Relaxed structures: TiOsP

One point defect at a time was put into TiOsP: P vacancy (next to 6 Os and 3 Ti); Ti vacancy; Os vacancy. The perfect cell has 27 atoms. Its lattice was held, and the atoms relaxed.

TiOsP (P31m), relaxed in PBEsol (VASP):
{"group": "P31m", "cell": {"a": 6.219, "c": 3.677}, "sites": [["Os", "3c", 0, 0.7479, 0.0005], ["P", "1a", 0, 0, 0.5004], ["P", "2b", "1/3", "2/3", 0.9994], ["Ti", "3c", 0, 0.4159, 0.4998]]}

A neutral P vacancy (next to 6 Os and 3 Ti) in TiOsP (P31m), 27-atom cell, relaxed in PBEsol (VASP):
{"group": "R3m", "cell": {"a": 10.771, "c": 11.03}, "sites": [["Os", "9b", 0.0826, 0.1652, 0.9765], ["Os", "9b", 0.0828, 0.1656, 0.6913], ["Os", "9b", 0.0829, 0.1658, 0.3338], ["P", "3a", 0, 0, 0.1522], ["P", "3a", 0, 0, 0.5148], ["P", "18c", 0.0002, 0.3312, 0.3329], ["Ti", "9b", 0.1936, 0.3872, 0.5033], ["Ti", "9b", 0.1947, 0.3893, 0.1671], ["Ti", "9b", 0.1985, 0.397, 0.8287]]}

A neutral Ti vacancy in TiOsP (P31m), 27-atom cell, relaxed in PBEsol (VASP):
26
Lattice="-3.1093 -5.3855 3.6765 6.2187 0 3.6765 -3.1093 5.3855 3.6765" pbc="T T T"
P 0.248 0.429 1.972
Os -0.769 -1.331 3.312
P -0.059 -3.613 3.666
P -3.099 -1.857 3.666
P 3.121 -1.772 3.717
P -3.095 1.817 3.717
Os 1.583 0.001 3.97
Os -0.791 1.371 3.97
Ti 1.315 -2.389 5.447
P -0.226 -0.392 5.449
Ti -2.727 -0.055 5.447
Ti 3.752 0.122 5.546
Ti -1.771 3.31 5.546
Ti 1.337 2.316 5.603
Os 1.582 -0.002 7.059
Os -0.793 1.369 7.059
Os 2.298 -4.069 7.318
P -0.041 -3.573 7.322
P -3.073 -1.822 7.322
Os -4.673 -0.044 7.318
Os -0.778 -1.348 7.491
Os 2.324 4.025 7.633
Ti 1.23 2.13 9.116
Ti 1.307 -2.236 9.202
Ti -2.59 0.014 9.202
P -0.014 -0.025 9.182

A neutral Os vacancy in TiOsP (P31m), 27-atom cell, relaxed in PBEsol (VASP):
26
Lattice="-3.1093 -5.3855 3.6765 6.2187 0 3.6765 -3.1093 5.3855 3.6765" pbc="T T T"
P 0.008 0.014 1.887
P 0.016 -3.543 3.686
P -3.077 -1.758 3.686
P 3.119 -1.791 3.684
Os 1.544 -0.021 3.667
Os -0.79 1.327 3.667
P -3.111 1.806 3.684
P 3.073 1.752 3.663
P -0.019 3.537 3.663
Ti -1.816 -3.145 5.43
Ti 1.303 -2.222 5.531
Ti -2.576 0.018 5.531
P 0.023 0.04 5.461
Ti 3.623 0.008 5.55
Ti 1.294 2.241 5.522
Ti -1.805 3.142 5.55
Os -0.789 -1.367 7.163
Os 2.315 -4.011 7.313
Os -4.631 -0.001 7.313
Os 1.556 0.024 7.41
Os -0.757 1.36 7.41
Os 2.334 4.043 7.505
Ti 1.259 -2.253 9.146
Ti -2.58 -0.036 9.146
P -0.044 -0.076 9.202
Ti 1.31 2.27 9.269
